Relaxed structures: WTiSi2C4

The amount of Sn in WTiSi2C4 was varied, by putting it in place of one Si atom (site 2 of 2) in cells of 72, 32 and 16 atoms. In each cell the atoms and the lattice relaxed.

WTiSi2C4 (P3m1), relaxed in LAK (VASP):
{"group": "P3m1", "cell": {"a": 3.175, "c": 10.89}, "sites": [["C", "1a", 0, 0, 0.7309], ["C", "1b", "1/3", "2/3", 0.0038], ["C", "1b", "1/3", "2/3", 0.5006], ["C", "1c", "2/3", "1/3", 0.273], ["Si", "1b", "1/3", "2/3", 0.6758], ["Si", "1c", "2/3", "1/3", 0.4432], ["Ti", "1b", "1/3", "2/3", 0.1987], ["W", "1a", 0, 0, 0.9259]]}

WTiSi2C4 (P3m1), relaxed in HSE06 (our DFT code):
{"group": "P3m1", "cell": {"a": 3.148, "c": 10.781}, "sites": [["C", "1a", 0, 0, 0.7323], ["C", "1b", "1/3", "2/3", 0.0042], ["C", "1b", "1/3", "2/3", 0.5], ["C", "1c", "2/3", "1/3", 0.2709], ["Si", "1b", "1/3", "2/3", 0.6761], ["Si", "1c", "2/3", "1/3", 0.4427], ["Ti", "1b", "1/3", "2/3", 0.1991], ["W", "1a", 0, 0, 0.9267]]}

Sn substituting for Si (site 2 of 2) in WTiSi2C4 (P3m1), 5.56% Sn, relaxed in r2SCAN (our DFT code):
{"group": "R3m", "cell": {"a": 9.513, "c": 32.517}, "sites": [["C", "3a", 0, 0, 0.1108], ["C", "3a", 0, 0, 0.2776], ["C", "3a", 0, 0, 0.4342], ["C", "3a", 0, 0, 0.612], ["C", "3a", 0, 0, 0.7759], ["C", "3a", 0, 0, 0.951], ["C", "9b", 0.1052, 0.5526, 0.0195], ["C", "9b", 0.1073, 0.5536, 0.689], ["C", "9b", 0.1088, 0.5544, 0.3545], ["C", "9b", 0.2102, 0.4204, 0.5307], ["C", "9b", 0.2208, 0.1104, 0.5345], ["C", "9b", 0.2219, 0.4439, 0.8669], ["C", "18c", 0.0004, 0.3394, 0.7777], ["C", "18c", 0.0011, 0.3341, 0.6109], ["Si", "3a", 0, 0, 0.219], ["Si", "3a", 0, 0, 0.5526], ["Si", "9b", 0.108, 0.554, 0.6319], ["Si", "9b", 0.1096, 0.5548, 0.963], ["Si", "9b", 0.1111, 0.2221, 0.6307], ["Si", "18c", 0.0046, 0.3347, 0.219], ["Sn", "3a", 0, 0, 0.8848], ["Ti", "3a", 0, 0, 0.045], ["Ti", "3a", 0, 0, 0.3732], ["Ti", "3a", 0, 0, 0.7114], ["Ti", "18c", 0.0026, 0.3337, 0.379], ["W", "9b", 0.2064, 0.1032, 0.4692], ["W", "9b", 0.2196, 0.4393, 0.4669], ["W", "9b", 0.2218, 0.4436, 0.8022]]}

Sn substituting for Si (site 2 of 2) in WTiSi2C4 (P3m1), 5.56% Sn, relaxed in PBEsol (our DFT code):
{"group": "R3m", "cell": {"a": 9.479, "c": 32.445}, "sites": [["C", "3a", 0, 0, 0.0556], ["C", "3a", 0, 0, 0.2238], ["C", "3a", 0, 0, 0.382], ["C", "3a", 0, 0, 0.5575], ["C", "3a", 0, 0, 0.7214], ["C", "3a", 0, 0, 0.898], ["C", "9b", 0.087, 0.5435, 0.1362], ["C", "9b", 0.1105, 0.221, 0.7994], ["C", "9b", 0.1106, 0.5553, 0.7998], ["C", "9b", 0.2194, 0.4389, 0.6468], ["C", "9b", 0.2199, 0.4398, 0.9775], ["C", "9b", 0.2212, 0.4423, 0.3121], ["C", "18c", 0.0003, 0.3326, 0.389], ["C", "18c", 0.006, 0.3346, 0.8893], ["Si", "3a", 0, 0, 0.1144], ["Si", "3a", 0, 0, 0.7808], ["Si", "9b", 0.2204, 0.4407, 0.0346], ["Si", "9b", 0.2215, 0.443, 0.7036], ["Si", "9b", 0.2222, 0.4444, 0.3693], ["Si", "18c", 0.0009, 0.3376, 0.4477], ["Sn", "3a", 0, 0, 0.4485], ["Ti", "3a", 0, 0, 0.2888], ["Ti", "3a", 0, 0, 0.6218], ["Ti", "3a", 0, 0, 0.9595], ["Ti", "18c", 0.0006, 0.336, 0.2875], ["W", "9b", 0.1046, 0.2092, 0.8642], ["W", "9b", 0.1062, 0.5531, 0.1997], ["W", "9b", 0.1106, 0.2211, 0.1975]]}

Sn substituting for Si (site 2 of 2) in WTiSi2C4 (P3m1), 5.56% Sn, relaxed in HSE06 (our DFT code):
{"group": "R3m", "cell": {"a": 9.482, "c": 32.427}, "sites": [["C", "3a", 0, 0, 0.0493], ["C", "3a", 0, 0, 0.2245], ["C", "3a", 0, 0, 0.3878], ["C", "3a", 0, 0, 0.5667], ["C", "3a", 0, 0, 0.7226], ["C", "3a", 0, 0, 0.8884], ["C", "9b", 0.0873, 0.5437, 0.8028], ["C", "9b", 0.1102, 0.2204, 0.4655], ["C", "9b", 0.1105, 0.5553, 0.4666], ["C", "9b", 0.2189, 0.4378, 0.3138], ["C", "9b", 0.2206, 0.4412, 0.6442], ["C", "9b", 0.2208, 0.4416, 0.9786], ["C", "18c", 0.0003, 0.34, 0.2222], ["C", "18c", 0.0003, 0.3324, 0.0558], ["Si", "3a", 0, 0, 0.4472], ["Si", "3a", 0, 0, 0.7812], ["Si", "9b", 0.2207, 0.4415, 0.7015], ["Si", "9b", 0.2214, 0.4428, 0.3705], ["Si", "9b", 0.2222, 0.4444, 0.036], ["Si", "18c", 0.0014, 0.338, 0.1144], ["Sn", "3a", 0, 0, 0.1154], ["Ti", "3a", 0, 0, 0.2888], ["Ti", "3a", 0, 0, 0.627], ["Ti", "3a", 0, 0, 0.9544], ["Ti", "18c", 0, 0.3358, 0.9542], ["W", "9b", 0.1023, 0.2045, 0.5306], ["W", "9b", 0.1063, 0.5532, 0.8664], ["W", "9b", 0.1088, 0.5544, 0.5312]]}

Sn substituting for Si (site 2 of 2) in WTiSi2C4 (P3m1), 12.5% Sn, relaxed in r2SCAN (our DFT code):
{"group": "P3m1", "cell": {"a": 6.385, "c": 10.867}, "sites": [["C", "1a", 0, 0, 0.0035], ["C", "1a", 0, 0, 0.4804], ["C", "1b", "1/3", "2/3", 0.7325], ["C", "1c", "2/3", "1/3", 0.2719], ["C", "3d", 0.0032, 0.5016, 0.0056], ["C", "3d", 0.1685, 0.3369, 0.2677], ["C", "3d", 0.3628, 0.1814, 0.7403], ["C", "3d", 0.5, 0, 0.4998], ["Si", "1c", "2/3", "1/3", 0.4419], ["Si", "3d", 0.1686, 0.3371, 0.4376], ["Si", "3d", 0.5007, 0.0015, 0.6766], ["Sn", "1a", 0, 0, 0.6777], ["Ti", "1a", 0, 0, 0.2003], ["Ti", "3d", 0.501, 0.0021, 0.1985], ["W", "1b", "1/3", "2/3", 0.9266], ["W", "3d", 0.3368, 0.1684, 0.9317]]}

Sn substituting for Si (site 2 of 2) in WTiSi2C4 (P3m1), 12.5% Sn, relaxed in PBEsol (our DFT code):
{"group": "P3m1", "cell": {"a": 6.36, "c": 10.846}, "sites": [["C", "1a", 0, 0, 0.0042], ["C", "1a", 0, 0, 0.4799], ["C", "1b", "1/3", "2/3", 0.733], ["C", "1c", "2/3", "1/3", 0.2716], ["C", "3d", 0.0001, 0.5, 0.4998], ["C", "3d", 0.0037, 0.5018, 0.0062], ["C", "3d", 0.1685, 0.337, 0.267], ["C", "3d", 0.363, 0.1815, 0.7412], ["Si", "1c", "2/3", "1/3", 0.442], ["Si", "3d", 0.1689, 0.3377, 0.4374], ["Si", "3d", 0.5004, 0.0007, 0.6767], ["Sn", "1a", 0, 0, 0.6776], ["Ti", "1a", 0, 0, 0.1997], ["Ti", "3d", 0.5012, 0.0023, 0.198], ["W", "1b", "1/3", "2/3", 0.9263], ["W", "3d", 0.3369, 0.1684, 0.9316]]}

Sn substituting for Si (site 2 of 2) in WTiSi2C4 (P3m1), 12.5% Sn, relaxed in HSE06 (our DFT code):
{"group": "P3m1", "cell": {"a": 6.362, "c": 10.838}, "sites": [["C", "1a", 0, 0, 0.0034], ["C", "1a", 0, 0, 0.481], ["C", "1b", "1/3", "2/3", 0.7325], ["C", "1c", "2/3", "1/3", 0.2715], ["C", "3d", 0.0034, 0.5017, 0.0055], ["C", "3d", 0.1684, 0.3368, 0.2673], ["C", "3d", 0.3624, 0.1812, 0.7406], ["C", "3d", 0.5, 0, 0.5], ["Si", "1c", "2/3", "1/3", 0.4421], ["Si", "3d", 0.1686, 0.3371, 0.4378], ["Si", "3d", 0.5007, 0.0014, 0.6768], ["Sn", "1a", 0, 0, 0.6778], ["Ti", "1a", 0, 0, 0.2], ["Ti", "3d", 0.501, 0.0021, 0.1984], ["W", "1b", "1/3", "2/3", 0.9262], ["W", "3d", 0.3369, 0.1684, 0.9316]]}

Sn substituting for Si (site 2 of 2) in WTiSi2C4 (P3m1), 25% Sn, relaxed in r2SCAN (our DFT code):
16
Lattice="3.223 0 0 -1.6115 2.7912 0 0 0 21.964" pbc="T T T"
Ti 0 1.861 2.025
C 1.612 0.93 2.772
Si 1.612 0.93 4.608
C 0 1.861 5.202
Sn 0 1.861 7.417
C 0 0 8.414
W 0 0 10.427
C 0 1.861 11.206
Ti 0 1.861 13.314
C 1.612 0.93 14.047
Si 1.612 0.93 15.892
C 0 1.861 16.505
Si 0 1.861 18.406
C 0 0 19.002
W 0 0 21.104
C 0 1.861 21.888

Sn substituting for Si (site 2 of 2) in WTiSi2C4 (P3m1), 25% Sn, relaxed in PBEsol (our DFT code):
16
Lattice="3.2095 0 0 -1.6047 2.7795 0 0 0 21.9196" pbc="T T T"
Ti 0 1.853 2.013
C 1.605 0.926 2.755
Si 1.605 0.926 4.593
C 0 1.853 5.185
Sn 0 1.853 7.394
C 0 0 8.413
W 0 0 10.413
C 0 1.853 11.194
Ti 0 1.853 13.288
C 1.605 0.926 14.014
Si 1.605 0.926 15.861
C 0 1.853 16.471
Si 0 1.853 18.374
C 0 0 18.968
W 0 0 21.057
C 0 1.853 21.848

Sn substituting for Si (site 2 of 2) in WTiSi2C4 (P3m1), 25% Sn, relaxed in LAK (VASP):
16
Lattice="3.2451 0 0 -1.6226 2.8104 0 0 0 22.1309" pbc="T T T"
Ti 0 1.874 2.033
C 1.623 0.937 2.802
Si 1.623 0.937 4.64
C 0 1.874 5.24
Sn 0 1.874 7.479
C 0 0 8.468
W 0 0 10.499
C 0 1.874 11.29
Ti 0 1.874 13.418
C 1.623 0.937 14.176
Si 1.623 0.937 16.023
C 0 1.874 16.642
Si 0 1.874 18.544
C 0 0 19.138
W 0 0 21.254
C 0 1.874 22.044

Sn substituting for Si (site 2 of 2) in WTiSi2C4 (P3m1), 25% Sn, relaxed in HSE06 (our DFT code):
16
Lattice="3.2129 0 0 -1.6065 2.7825 0 0 0 21.8876" pbc="T T T"
Ti 0 1.855 2.016
C 1.606 0.927 2.761
Si 1.606 0.927 4.598
C 0 1.855 5.197
Sn 0 1.855 7.394
C 0 0 8.379
W 0 0 10.388
C 0 1.855 11.155
Ti 0 1.855 13.264
C 1.606 0.927 13.992
Si 1.606 0.927 15.839
C 0 1.855 16.45
Si 0 1.855 18.346
C 0 0 18.941
W 0 0 21.033
C 0 1.855 21.805
